Relaxed structures: Hg2MgSTe2

Biaxial strain was applied to Hg2MgSTe2 in the (110) plane. Positive strain is tensile. Indices refer to the conventional cell of the ordered crystal (I-4m2). The atoms and the rest of the lattice relaxed, so that the only stress is the imposed one.

Hg2MgSTe2 (I-4m2), relaxed in HSE06 (VASP):
{"group": "I-4m2", "cell": {"a": 4.482, "c": 18.826}, "sites": [["Hg", "4e", 0, 0, 0.3226], ["Mg", "2a", 0, 0, 0], ["S", "2c", 0, 0.5, 0.25], ["Te", "4f", 0, 0.5, 0.587]]}

Hg2MgSTe2 (I-4m2), relaxed in GAM (VASP):
{"group": "I-4m2", "cell": {"a": 4.624, "c": 19.214}, "sites": [["Hg", "4e", 0, 0, 0.3238], ["Mg", "2a", 0, 0, 0], ["S", "2c", 0, 0.5, 0.25], ["Te", "4f", 0, 0.5, 0.5848]]}

Hg2MgSTe2 (I-4m2), -1% biaxial strain in the (110) plane, relaxed in HSE06 (VASP):
{"group": "F222", "cell": {"a": 6.275, "b": 6.423, "c": 18.637}, "sites": [["Hg", "8g", 0, 0, 0.3225], ["Mg", "4a", 0, 0, 0], ["S", "4d", 0.25, 0.25, 0.75], ["Te", "8h", 0.25, 0.25, 0.0869]]}

Hg2MgSTe2 (I-4m2), -1% biaxial strain in the (110) plane, relaxed in PBEsol (VASP):
{"group": "F222", "cell": {"a": 6.256, "b": 6.408, "c": 18.431}, "sites": [["Hg", "8g", 0, 0, 0.3216], ["Mg", "4a", 0, 0, 0], ["S", "4d", 0.25, 0.25, 0.75], ["Te", "8h", 0.25, 0.25, 0.0877]]}

Hg2MgSTe2 (I-4m2), -1% biaxial strain in the (110) plane, relaxed in r2SCAN (VASP):
{"group": "F222", "cell": {"a": 6.311, "b": 6.462, "c": 18.491}, "sites": [["Hg", "8g", 0, 0, 0.3221], ["Mg", "4a", 0, 0, 0], ["S", "4d", 0.25, 0.25, 0.75], ["Te", "8h", 0.25, 0.25, 0.0868]]}

Hg2MgSTe2 (I-4m2), -1% biaxial strain in the (110) plane, relaxed in GAM (VASP):
{"group": "F222", "cell": {"a": 6.474, "b": 6.62, "c": 19.02}, "sites": [["Hg", "8g", 0, 0, 0.3237], ["Mg", "4a", 0, 0, 0], ["S", "4d", 0.25, 0.25, 0.75], ["Te", "8h", 0.25, 0.25, 0.0848]]}

Hg2MgSTe2 (I-4m2), -0.5% biaxial strain in the (110) plane, relaxed in HSE06 (VASP):
{"group": "F222", "cell": {"a": 6.307, "b": 6.381, "c": 18.731}, "sites": [["Hg", "8g", 0, 0, 0.3226], ["Mg", "4a", 0, 0, 0], ["S", "4d", 0.25, 0.25, 0.75], ["Te", "8h", 0.25, 0.25, 0.0869]]}

Hg2MgSTe2 (I-4m2), -0.5% biaxial strain in the (110) plane, relaxed in PBEsol (VASP):
{"group": "F222", "cell": {"a": 6.287, "b": 6.363, "c": 18.524}, "sites": [["Hg", "8g", 0, 0, 0.3217], ["Mg", "4a", 0, 0, 0], ["S", "4d", 0.25, 0.25, 0.75], ["Te", "8h", 0.25, 0.25, 0.0878]]}

Hg2MgSTe2 (I-4m2), -0.5% biaxial strain in the (110) plane, relaxed in r2SCAN (VASP):
{"group": "F222", "cell": {"a": 6.343, "b": 6.419, "c": 18.585}, "sites": [["Hg", "8g", 0, 0, 0.3221], ["Mg", "4a", 0, 0, 0], ["S", "4d", 0.25, 0.25, 0.75], ["Te", "8h", 0.25, 0.25, 0.0868]]}

Hg2MgSTe2 (I-4m2), -0.5% biaxial strain in the (110) plane, relaxed in GAM (VASP):
{"group": "F222", "cell": {"a": 6.507, "b": 6.58, "c": 19.116}, "sites": [["Hg", "8g", 0, 0, 0.3237], ["Mg", "4a", 0, 0, 0], ["S", "4d", 0.25, 0.25, 0.75], ["Te", "8h", 0.25, 0.25, 0.0848]]}

Hg2MgSTe2 (I-4m2), +0.5% biaxial strain in the (110) plane, relaxed in HSE06 (VASP):
{"group": "F222", "cell": {"a": 6.296, "b": 6.37, "c": 18.92}, "sites": [["Hg", "8g", 0, 0, 0.3226], ["Mg", "4a", 0, 0, 0], ["S", "4c", 0.25, 0.25, 0.25], ["Te", "8h", 0.25, 0.25, 0.587]]}

Hg2MgSTe2 (I-4m2), +0.5% biaxial strain in the (110) plane, relaxed in PBEsol (VASP):
{"group": "F222", "cell": {"a": 6.274, "b": 6.351, "c": 18.71}, "sites": [["Hg", "8g", 0, 0, 0.3218], ["Mg", "4a", 0, 0, 0], ["S", "4c", 0.25, 0.25, 0.25], ["Te", "8h", 0.25, 0.25, 0.5878]]}

Hg2MgSTe2 (I-4m2), +0.5% biaxial strain in the (110) plane, relaxed in r2SCAN (VASP):
{"group": "F222", "cell": {"a": 6.33, "b": 6.406, "c": 18.772}, "sites": [["Hg", "8g", 0, 0, 0.3223], ["Mg", "4a", 0, 0, 0], ["S", "4c", 0.25, 0.25, 0.25], ["Te", "8h", 0.25, 0.25, 0.5868]]}

Hg2MgSTe2 (I-4m2), +0.5% biaxial strain in the (110) plane, relaxed in GAM (VASP):
{"group": "F222", "cell": {"a": 6.498, "b": 6.572, "c": 19.308}, "sites": [["Hg", "8g", 0, 0, 0.3238], ["Mg", "4a", 0, 0, 0], ["S", "4c", 0.25, 0.25, 0.25], ["Te", "8h", 0.25, 0.25, 0.5848]]}

Hg2MgSTe2 (I-4m2), +1% biaxial strain in the (110) plane, relaxed in HSE06 (VASP):
{"group": "F222", "cell": {"a": 6.251, "b": 6.402, "c": 19.014}, "sites": [["Hg", "8g", 0, 0, 0.3227], ["Mg", "4a", 0, 0, 0], ["S", "4c", 0.25, 0.25, 0.25], ["Te", "8h", 0.25, 0.25, 0.587]]}

Hg2MgSTe2 (I-4m2), +1% biaxial strain in the (110) plane, relaxed in PBEsol (VASP):
{"group": "F222", "cell": {"a": 6.229, "b": 6.382, "c": 18.803}, "sites": [["Hg", "8g", 0, 0, 0.3219], ["Mg", "4a", 0, 0, 0], ["S", "4c", 0.25, 0.25, 0.25], ["Te", "8h", 0.25, 0.25, 0.5878]]}

Hg2MgSTe2 (I-4m2), +1% biaxial strain in the (110) plane, relaxed in r2SCAN (VASP):
{"group": "F222", "cell": {"a": 6.285, "b": 6.438, "c": 18.865}, "sites": [["Hg", "8g", 0, 0, 0.3223], ["Mg", "4a", 0, 0, 0], ["S", "4c", 0.25, 0.25, 0.25], ["Te", "8h", 0.25, 0.25, 0.5868]]}

Hg2MgSTe2 (I-4m2), +1% biaxial strain in the (110) plane, relaxed in GAM (VASP):
{"group": "F222", "cell": {"a": 6.459, "b": 6.605, "c": 19.404}, "sites": [["Hg", "8g", 0, 0, 0.3239], ["Mg", "4a", 0, 0, 0], ["S", "4c", 0.25, 0.25, 0.25], ["Te", "8h", 0.25, 0.25, 0.5848]]}

Hg2MgSTe2 (I-4m2), +1% biaxial strain in the (110) plane, other dimensions held, relaxed in HSE06 (VASP):
{"group": "F222", "cell": {"a": 6.339, "b": 6.402, "c": 19.014}, "sites": [["Hg", "8g", 0, 0, 0.3227], ["Mg", "4a", 0, 0, 0], ["S", "4c", 0.25, 0.25, 0.25], ["Te", "8h", 0.25, 0.25, 0.5871]]}

Hg2MgSTe2 (I-4m2), +1% biaxial strain in the (110) plane, other dimensions held, relaxed in PBEsol (VASP):
{"group": "F222", "cell": {"a": 6.319, "b": 6.382, "c": 18.803}, "sites": [["Hg", "8g", 0, 0, 0.3219], ["Mg", "4a", 0, 0, 0], ["S", "4c", 0.25, 0.25, 0.25], ["Te", "8h", 0.25, 0.25, 0.5879]]}

Hg2MgSTe2 (I-4m2), +1% biaxial strain in the (110) plane, other dimensions held, relaxed in r2SCAN (VASP):
{"group": "F222", "cell": {"a": 6.375, "b": 6.438, "c": 18.865}, "sites": [["Hg", "8g", 0, 0, 0.3224], ["Mg", "4a", 0, 0, 0], ["S", "4c", 0.25, 0.25, 0.25], ["Te", "8h", 0.25, 0.25, 0.5868]]}

Hg2MgSTe2 (I-4m2), +1% biaxial strain in the (110) plane, other dimensions held, relaxed in GAM (VASP):
{"group": "F222", "cell": {"a": 6.54, "b": 6.605, "c": 19.404}, "sites": [["Hg", "8g", 0, 0, 0.3239], ["Mg", "4a", 0, 0, 0], ["S", "4c", 0.25, 0.25, 0.25], ["Te", "8h", 0.25, 0.25, 0.5848]]}
